Relaxed structures: VTiSiC3

Shear strain was applied to VTiSiC3 between [11-20] and [1-100]. The strain is the decrease of the right angle between them, in hundredths of a radian. Indices refer to the conventional cell of the ordered crystal (P3m1). Only the atoms relaxed in the strained cells.

VTiSiC3 (P3m1), relaxed in AM05 (VASP):
{"group": "P3m1", "cell": {"a": 3.144, "c": 7.996}, "sites": [["C", "1a", 0, 0, 0.9805], ["C", "1b", "1/3", "2/3", 0.3463], ["C", "1c", "2/3", "1/3", 0.6711], ["Si", "1a", 0, 0, 0.7445], ["Ti", "1b", "1/3", "2/3", 0.0845], ["V", "1c", "2/3", "1/3", 0.423]]}

VTiSiC3 (P3m1), relaxed in WC (SIESTA):
{"group": "P3m1", "cell": {"a": 3.161, "c": 8.036}, "sites": [["C", "1a", 0, 0, 0.9818], ["C", "1b", "1/3", "2/3", 0.3458], ["C", "1c", "2/3", "1/3", 0.6704], ["Si", "1a", 0, 0, 0.7449], ["Ti", "1b", "1/3", "2/3", 0.0848], ["V", "1c", "2/3", "1/3", 0.4222]]}

VTiSiC3 (P3m1), +1.2% shear strain between [11-20] and [1-100], relaxed in r2SCAN (our DFT code):
6
Lattice="1.5973 2.7476 0 1.5644 -2.7286 0 0 0 -8.0272" pbc="T T T"
C 0.005 0 -7.869
Si 0.001 0 -5.983
C 1.582 0.922 -5.397
V 1.585 0.922 -3.396
C 1.565 -0.903 -2.777
Ti 1.586 -0.903 -0.666

VTiSiC3 (P3m1), +1.2% shear strain between [11-20] and [1-100], relaxed in PBEsol (our DFT code):
6
Lattice="1.5889 2.7332 0 1.5562 -2.7143 0 0 0 -7.9985" pbc="T T T"
C 0.006 0 -7.843
Si 0.001 0 -5.956
C 1.573 0.917 -5.367
V 1.576 0.918 -3.382
C 1.555 -0.898 -2.77
Ti 1.579 -0.899 -0.676

VTiSiC3 (P3m1), +1.2% shear strain between [11-20] and [1-100], relaxed in HSE06 (our DFT code):
6
Lattice="1.5903 2.7356 0 1.5576 -2.7167 0 0 0 -7.9962" pbc="T T T"
C 0.004 0 -7.843
Si 0 0 -5.956
C 1.574 0.918 -5.37
V 1.579 0.918 -3.381
C 1.56 -0.899 -2.774
Ti 1.578 -0.899 -0.663

VTiSiC3 (P3m1), +1.2% shear strain between [11-20] and [1-100], relaxed in WC (SIESTA):
6
Lattice="1.597 2.7472 0 1.5642 -2.7282 0 0 0 -8.0365" pbc="T T T"
C 0.005 -0.001 -7.89
Si 0.001 0 -5.987
C 1.581 0.922 -5.388
V 1.584 0.923 -3.393
C 1.564 -0.902 -2.779
Ti 1.587 -0.904 -0.682

VTiSiC3 (P3m1), +2.4% shear strain between [11-20] and [1-100], relaxed in r2SCAN (our DFT code):
6
Lattice="1.6137 2.7571 0 1.548 -2.7191 0 0 0 -8.0272" pbc="T T T"
C 0.01 -0.001 -7.869
Si 0.001 0 -5.983
C 1.583 0.932 -5.397
V 1.588 0.932 -3.396
C 1.549 -0.893 -2.777
Ti 1.592 -0.895 -0.666

VTiSiC3 (P3m1), +2.4% shear strain between [11-20] and [1-100], relaxed in PBEsol (our DFT code):
6
Lattice="1.6052 2.7426 0 1.5399 -2.7049 0 0 0 -7.9985" pbc="T T T"
C 0.011 -0.001 -7.843
Si 0.002 0 -5.956
C 1.574 0.927 -5.367
V 1.579 0.927 -3.383
C 1.538 -0.888 -2.77
Ti 1.586 -0.89 -0.676

VTiSiC3 (P3m1), +2.4% shear strain between [11-20] and [1-100], relaxed in HSE06 (our DFT code):
6
Lattice="1.6066 2.745 0 1.5412 -2.7072 0 0 0 -7.9962" pbc="T T T"
C 0.009 -0.001 -7.843
Si 0.001 0 -5.956
C 1.575 0.927 -5.37
V 1.583 0.928 -3.382
C 1.545 -0.888 -2.774
Ti 1.584 -0.891 -0.663

VTiSiC3 (P3m1), +2.4% shear strain between [11-20] and [1-100], relaxed in WC (SIESTA):
6
Lattice="1.6135 2.7567 0 1.5478 -2.7187 0 0 0 -8.0365" pbc="T T T"
C 0.01 -0.001 -7.89
Si 0.002 0 -5.987
C 1.581 0.932 -5.388
V 1.588 0.932 -3.393
C 1.548 -0.893 -2.779
Ti 1.593 -0.895 -0.682

VTiSiC3 (P3m1), +3.6% shear strain between [11-20] and [1-100], relaxed in r2SCAN (our DFT code):
6
Lattice="1.6301 2.7665 0 1.5315 -2.7096 0 0 0 -8.0272" pbc="T T T"
C 0.014 -0.001 -7.868
Si 0.002 0 -5.983
C 1.584 0.941 -5.397
V 1.592 0.943 -3.396
C 1.534 -0.882 -2.777
Ti 1.597 -0.886 -0.666

VTiSiC3 (P3m1), +3.6% shear strain between [11-20] and [1-100], relaxed in PBEsol (our DFT code):
6
Lattice="1.6216 2.752 0 1.5235 -2.6954 0 0 0 -7.9985" pbc="T T T"
C 0.017 -0.001 -7.843
Si 0.003 0 -5.956
C 1.574 0.936 -5.367
V 1.582 0.938 -3.383
C 1.522 -0.877 -2.769
Ti 1.593 -0.882 -0.676

VTiSiC3 (P3m1), +3.6% shear strain between [11-20] and [1-100], relaxed in AM05 (VASP):
6
Lattice="1.6209 2.751 0 1.5229 -2.6944 0 0 0 -7.9965" pbc="T T T"
C 0.018 -0.001 -7.841
Si 0.003 0 -5.954
C 1.573 0.936 -5.367
V 1.581 0.937 -3.383
C 1.521 -0.877 -2.769
Ti 1.593 -0.882 -0.676

VTiSiC3 (P3m1), +3.6% shear strain between [11-20] and [1-100], relaxed in HSE06 (our DFT code):
6
Lattice="1.623 2.7545 0 1.5249 -2.6978 0 0 0 -7.9962" pbc="T T T"
C 0.013 -0.001 -7.843
Si 0.001 -0.001 -5.956
C 1.576 0.937 -5.37
V 1.587 0.939 -3.382
C 1.53 -0.877 -2.773
Ti 1.588 -0.882 -0.663

VTiSiC3 (P3m1), +3.6% shear strain between [11-20] and [1-100], relaxed in HISS (our DFT code):
6
Lattice="1.6171 2.7445 0 1.5193 -2.688 0 0 0 -7.9656" pbc="T T T"
C 0.013 -0.001 -7.813
Si 0.001 -0.001 -5.935
C 1.57 0.933 -5.354
V 1.581 0.935 -3.371
C 1.526 -0.874 -2.762
Ti 1.582 -0.879 -0.654

VTiSiC3 (P3m1), +3.6% shear strain between [11-20] and [1-100], relaxed in WC (SIESTA):
6
Lattice="1.6299 2.7661 0 1.5313 -2.7092 0 0 0 -8.0365" pbc="T T T"
C 0.016 -0.002 -7.89
Si 0.003 0 -5.987
C 1.581 0.941 -5.388
V 1.591 0.943 -3.393
C 1.53 -0.882 -2.779
Ti 1.601 -0.887 -0.682
